Relaxed structures: Cd3Hg3Se2S4

In Cd3Hg3Se2S4, every Cd atom was replaced by Mg or Zn. Each began in the structure of Cd3Hg3Se2S4, and the atoms and the lattice relaxed within its symmetry.

Cd3Hg3Se2S4 (Cm), relaxed in HSE06:
{"group": "Cm", "cell": {"a": 15.639, "b": 4.24, "c": 10.083, "beta": 105.36}, "sites": [["Cd", "2a", 0.0492, 0, 0.609], ["Cd", "2a", 0.1113, 0, 0.2336], ["Cd", "2a", 0.2286, 0.5, 0.9488], ["Hg", "2a", 0.279, 0.5, 0.5488], ["Hg", "2a", 0.3898, 0, 0.274], ["Hg", "2a", 0.4432, 0, 0.884], ["S", "2a", 0.2659, 0, 0.4013], ["S", "2a", 0.3212, 0, 0.0139], ["S", "2a", 0.4276, 0.5, 0.7348], ["S", "2a", 0.484, 0.5, 0.3486], ["Se", "2a", 0.0983, 0.5, 0.0729], ["Se", "2a", 0.1519, 0.5, 0.6803]]}

Cd3Hg3Se2S4 (Cm), relaxed in HISS:
{"group": "Cm", "cell": {"a": 15.541, "b": 4.212, "c": 10.018, "beta": 105.37}, "sites": [["Cd", "2a", 0.0492, 0, 0.6089], ["Cd", "2a", 0.1113, 0, 0.2336], ["Cd", "2a", 0.2287, 0.5, 0.9488], ["Hg", "2a", 0.2792, 0.5, 0.5489], ["Hg", "2a", 0.3897, 0, 0.2743], ["Hg", "2a", 0.443, 0, 0.884], ["S", "2a", 0.2659, 0, 0.4014], ["S", "2a", 0.3214, 0, 0.0142], ["S", "2a", 0.4277, 0.5, 0.7349], ["S", "2a", 0.4837, 0.5, 0.3484], ["Se", "2a", 0.0982, 0.5, 0.0726], ["Se", "2a", 0.1521, 0.5, 0.6801]]}

Mg3Hg3Se2S4 (Cm), relaxed in HSE06:
{"group": "Cm", "cell": {"a": 15.286, "b": 4.182, "c": 9.919, "beta": 105.49}, "sites": [["Hg", "2a", 0.2739, 0.5, 0.5509], ["Hg", "2a", 0.3902, 0, 0.273], ["Hg", "2a", 0.4466, 0, 0.8849], ["Mg", "2a", 0.0487, 0, 0.6064], ["Mg", "2a", 0.1118, 0, 0.2319], ["Mg", "2a", 0.2297, 0.5, 0.9497], ["S", "2a", 0.2625, 0, 0.398], ["S", "2a", 0.3171, 0, 0.0089], ["S", "2a", 0.4298, 0.5, 0.7303], ["S", "2a", 0.4896, 0.5, 0.3506], ["Se", "2a", 0.1036, 0.5, 0.0793], ["Se", "2a", 0.1466, 0.5, 0.6862]]}

Mg3Hg3Se2S4 (Cm), relaxed in PBEsol:
{"group": "Cm", "cell": {"a": 15.18, "b": 4.168, "c": 9.868, "beta": 105.64}, "sites": [["Hg", "2a", 0.273, 0.5, 0.55], ["Hg", "2a", 0.3898, 0, 0.2729], ["Hg", "2a", 0.4473, 0, 0.8843], ["Mg", "2a", 0.0477, 0, 0.6063], ["Mg", "2a", 0.1114, 0, 0.2319], ["Mg", "2a", 0.2311, 0.5, 0.9498], ["S", "2a", 0.2633, 0, 0.3991], ["S", "2a", 0.3186, 0, 0.0089], ["S", "2a", 0.4287, 0.5, 0.7312], ["S", "2a", 0.4883, 0.5, 0.3499], ["Se", "2a", 0.1045, 0.5, 0.0795], ["Se", "2a", 0.1461, 0.5, 0.686]]}

Mg3Hg3Se2S4 (Cm), relaxed in r2SCAN:
{"group": "Cm", "cell": {"a": 15.286, "b": 4.183, "c": 9.925, "beta": 105.59}, "sites": [["Hg", "2a", 0.2734, 0.5, 0.5512], ["Hg", "2a", 0.3899, 0, 0.273], ["Hg", "2a", 0.4468, 0, 0.8849], ["Mg", "2a", 0.0489, 0, 0.6062], ["Mg", "2a", 0.1115, 0, 0.2314], ["Mg", "2a", 0.2297, 0.5, 0.9498], ["S", "2a", 0.2622, 0, 0.3977], ["S", "2a", 0.3169, 0, 0.0082], ["S", "2a", 0.4301, 0.5, 0.7297], ["S", "2a", 0.4901, 0.5, 0.3508], ["Se", "2a", 0.1043, 0.5, 0.0801], ["Se", "2a", 0.1461, 0.5, 0.6869]]}

Zn3Hg3Se2S4 (Cm), relaxed in PBEsol:
{"group": "Cm", "cell": {"a": 14.953, "b": 4.013, "c": 9.617, "beta": 105.43}, "sites": [["Hg", "2a", 0.2717, 0.5, 0.5534], ["Hg", "2a", 0.3928, 0, 0.271], ["Hg", "2a", 0.4448, 0, 0.8856], ["S", "2a", 0.2605, 0, 0.3905], ["S", "2a", 0.3097, 0, 0.0027], ["S", "2a", 0.4333, 0.5, 0.7215], ["S", "2a", 0.4991, 0.5, 0.3558], ["Se", "2a", 0.1041, 0.5, 0.0847], ["Se", "2a", 0.1441, 0.5, 0.692], ["Zn", "2a", 0.0513, 0, 0.607], ["Zn", "2a", 0.1148, 0, 0.234], ["Zn", "2a", 0.2237, 0.5, 0.9518]]}

Zn3Hg3Se2S4 (Cm), relaxed in r2SCAN:
{"group": "Cm", "cell": {"a": 15.087, "b": 4.035, "c": 9.688, "beta": 105.41}, "sites": [["Hg", "2a", 0.2711, 0.5, 0.5541], ["Hg", "2a", 0.393, 0, 0.2713], ["Hg", "2a", 0.4449, 0, 0.886], ["S", "2a", 0.0001, 0, 0.3562], ["S", "2a", 0.2602, 0, 0.3899], ["S", "2a", 0.3092, 0, 0.0025], ["S", "2a", 0.4334, 0.5, 0.7205], ["Se", "2a", 0.1041, 0.5, 0.0845], ["Se", "2a", 0.144, 0.5, 0.6923], ["Zn", "2a", 0.0514, 0, 0.6072], ["Zn", "2a", 0.1152, 0, 0.2338], ["Zn", "2a", 0.2233, 0.5, 0.9516]]}

Zn3Hg3Se2S4 (Cm), relaxed in HISS:
{"group": "Cm", "cell": {"a": 14.997, "b": 4.029, "c": 9.65, "beta": 105.43}, "sites": [["Hg", "2a", 0.2725, 0.5, 0.5532], ["Hg", "2a", 0.3923, 0, 0.272], ["Hg", "2a", 0.4448, 0, 0.8857], ["S", "2a", 0.2604, 0, 0.3915], ["S", "2a", 0.3107, 0, 0.0039], ["S", "2a", 0.4332, 0.5, 0.7229], ["S", "2a", 0.4977, 0.5, 0.3551], ["Se", "2a", 0.1037, 0.5, 0.0835], ["Se", "2a", 0.145, 0.5, 0.6906], ["Zn", "2a", 0.0513, 0, 0.6074], ["Zn", "2a", 0.1144, 0, 0.2334], ["Zn", "2a", 0.2239, 0.5, 0.9509]]}

Mg3Hg3Se2S4 (Cm), held on the lattice of Cd3Hg3Se2S4, relaxed in HSE06:
{"group": "Cm", "cell": {"a": 15.639, "b": 4.24, "c": 10.083, "beta": 105.36}, "sites": [["Hg", "2a", 0.2751, 0.5, 0.5514], ["Hg", "2a", 0.39, 0, 0.2737], ["Hg", "2a", 0.4461, 0, 0.8853], ["Mg", "2a", 0.049, 0, 0.6067], ["Mg", "2a", 0.1118, 0, 0.2323], ["Mg", "2a", 0.2292, 0.5, 0.9496], ["S", "2a", 0.2622, 0, 0.3974], ["S", "2a", 0.3174, 0, 0.0099], ["S", "2a", 0.4298, 0.5, 0.7298], ["S", "2a", 0.4894, 0.5, 0.3508], ["Se", "2a", 0.1023, 0.5, 0.0779], ["Se", "2a", 0.1476, 0.5, 0.6852]]}

Mg3Hg3Se2S4 (Cm), held on the lattice of Cd3Hg3Se2S4, relaxed in PBEsol:
{"group": "Cm", "cell": {"a": 15.489, "b": 4.204, "c": 9.992, "beta": 105.42}, "sites": [["Hg", "2a", 0.2746, 0.5, 0.5505], ["Hg", "2a", 0.39, 0, 0.2739], ["Hg", "2a", 0.4461, 0, 0.8849], ["Mg", "2a", 0.0483, 0, 0.6069], ["Mg", "2a", 0.1114, 0, 0.2322], ["Mg", "2a", 0.2303, 0.5, 0.9499], ["S", "2a", 0.2628, 0, 0.398], ["S", "2a", 0.3187, 0, 0.0104], ["S", "2a", 0.4288, 0.5, 0.7305], ["S", "2a", 0.4885, 0.5, 0.3503], ["Se", "2a", 0.1028, 0.5, 0.0774], ["Se", "2a", 0.1476, 0.5, 0.6852]]}

Mg3Hg3Se2S4 (Cm), held on the lattice of Cd3Hg3Se2S4, relaxed in r2SCAN:
{"group": "Cm", "cell": {"a": 15.624, "b": 4.242, "c": 10.082, "beta": 105.42}, "sites": [["Hg", "2a", 0.2748, 0.5, 0.5516], ["Hg", "2a", 0.3899, 0, 0.2738], ["Hg", "2a", 0.4461, 0, 0.8854], ["Mg", "2a", 0.0493, 0, 0.6066], ["Mg", "2a", 0.1116, 0, 0.2317], ["Mg", "2a", 0.2292, 0.5, 0.9497], ["S", "2a", 0.2618, 0, 0.397], ["S", "2a", 0.3168, 0, 0.0092], ["S", "2a", 0.4303, 0.5, 0.7294], ["S", "2a", 0.4901, 0.5, 0.3511], ["Se", "2a", 0.103, 0.5, 0.0787], ["Se", "2a", 0.1472, 0.5, 0.6859]]}
